Relaxed structures: U2N3

In U2N3, every U atom was replaced by Sc, Y or La. Each began in the structure of U2N3, and the atoms and the lattice relaxed within its symmetry.

U2N3 (P-3m1), spin-polarized, relaxed in OFR2 (VASP):
{"group": "P-3m1", "cell": {"a": 3.679, "c": 5.696}, "sites": [["N", "1a", 0, 0, 0], ["N", "2d", "1/3", "2/3", 0.6451], ["U", "2d", "1/3", "2/3", 0.2402]]}

Sc2N3 (P-3m1), unstable to distortion according to a learned potential, relaxed in LDA (our DFT code) (doubtful: it relaxed to a cell whose proportions differ from the given one's by over 8%):
{"group": "P-3m1", "cell": {"a": 3.313, "c": 5.758}, "sites": [["N", "1a", 0, 0, 0], ["N", "2d", "1/3", "2/3", 0.6376], ["Sc", "2d", "1/3", "2/3", 0.2236]]}

Sc2N3 (P-3m1), unstable to distortion according to a learned potential, relaxed in r2SCAN (our DFT code):
{"group": "P-3m1", "cell": {"a": 3.419, "c": 5.76}, "sites": [["N", "1a", 0, 0, 0], ["N", "2d", "1/3", "2/3", 0.6489], ["Sc", "2d", "1/3", "2/3", 0.2285]]}

Sc2N3 (P-3m1), unstable to distortion according to a learned potential, relaxed in OFR2 (VASP):
{"group": "P-3m1", "cell": {"a": 3.399, "c": 5.757}, "sites": [["N", "1a", 0, 0, 0], ["N", "2d", "1/3", "2/3", 0.6459], ["Sc", "2d", "1/3", "2/3", 0.2271]]}

Y2N3 (P-3m1), relaxed in PBEsol (our DFT code):
{"group": "P-3m1", "cell": {"a": 3.783, "c": 5.612}, "sites": [["N", "1a", 0, 0, 0], ["N", "2d", "1/3", "2/3", 0.6553], ["Y", "2d", "1/3", "2/3", 0.2431]]}

Y2N3 (P-3m1), relaxed in LDA (our DFT code):
{"group": "P-3m1", "cell": {"a": 3.749, "c": 5.566}, "sites": [["N", "1a", 0, 0, 0], ["N", "2d", "1/3", "2/3", 0.6538], ["Y", "2d", "1/3", "2/3", 0.2422]]}

Y2N3 (P-3m1), relaxed in r2SCAN (our DFT code):
{"group": "P-3m1", "cell": {"a": 3.816, "c": 5.693}, "sites": [["N", "1a", 0, 0, 0], ["N", "2d", "1/3", "2/3", 0.6565], ["Y", "2d", "1/3", "2/3", 0.2438]]}

Y2N3 (P-3m1), relaxed in OFR2 (VASP):
{"group": "P-3m1", "cell": {"a": 3.79, "c": 5.648}, "sites": [["N", "1a", 0, 0, 0], ["N", "2d", "1/3", "2/3", 0.6554], ["Y", "2d", "1/3", "2/3", 0.2431]]}

La2N3 (P-3m1), relaxed in PBEsol (our DFT code):
{"group": "P-3m1", "cell": {"a": 3.963, "c": 6.096}, "sites": [["La", "2d", "1/3", "2/3", 0.244], ["N", "1a", 0, 0, 0], ["N", "2d", "1/3", "2/3", 0.6384]]}

La2N3 (P-3m1), relaxed in LDA (our DFT code):
{"group": "P-3m1", "cell": {"a": 3.931, "c": 6.044}, "sites": [["La", "2d", "1/3", "2/3", 0.2429], ["N", "1a", 0, 0, 0], ["N", "2d", "1/3", "2/3", 0.638]]}

La2N3 (P-3m1), relaxed in r2SCAN (our DFT code):
{"group": "P-3m1", "cell": {"a": 4.015, "c": 6.182}, "sites": [["La", "2d", "1/3", "2/3", 0.2456], ["N", "1a", 0, 0, 0], ["N", "2d", "1/3", "2/3", 0.64]]}

La2N3 (P-3m1), relaxed in OFR2 (VASP):
{"group": "P-3m1", "cell": {"a": 3.979, "c": 6.106}, "sites": [["La", "2d", "1/3", "2/3", 0.2442], ["N", "1a", 0, 0, 0], ["N", "2d", "1/3", "2/3", 0.6402]]}

Sc2N3 (P-3m1), held on the lattice of U2N3, relaxed in PBEsol (our DFT code):
{"group": "P-3m1", "cell": {"a": 3.659, "c": 5.668}, "sites": [["N", "1a", 0, 0, 0], ["N", "2d", "1/3", "2/3", 0.6632], ["Sc", "2d", "1/3", "2/3", 0.2493]]}

Sc2N3 (P-3m1), held on the lattice of U2N3, relaxed in LDA (our DFT code):
{"group": "P-3m1", "cell": {"a": 3.635, "c": 5.633}, "sites": [["N", "1a", 0, 0, 0], ["N", "2d", "1/3", "2/3", 0.6617], ["Sc", "2d", "1/3", "2/3", 0.2498]]}

Sc2N3 (P-3m1), held on the lattice of U2N3, relaxed in r2SCAN (our DFT code):
{"group": "P-3m1", "cell": {"a": 3.713, "c": 5.746}, "sites": [["N", "1a", 0, 0, 0], ["N", "2d", "1/3", "2/3", 0.6652], ["Sc", "2d", "1/3", "2/3", 0.2517]]}

Sc2N3 (P-3m1), held on the lattice of U2N3, relaxed in OFR2 (VASP):
{"group": "P-3m1", "cell": {"a": 3.679, "c": 5.696}, "sites": [["N", "1a", 0, 0, 0], ["N", "2d", "1/3", "2/3", 0.6644], ["Sc", "2d", "1/3", "2/3", 0.2492]]}
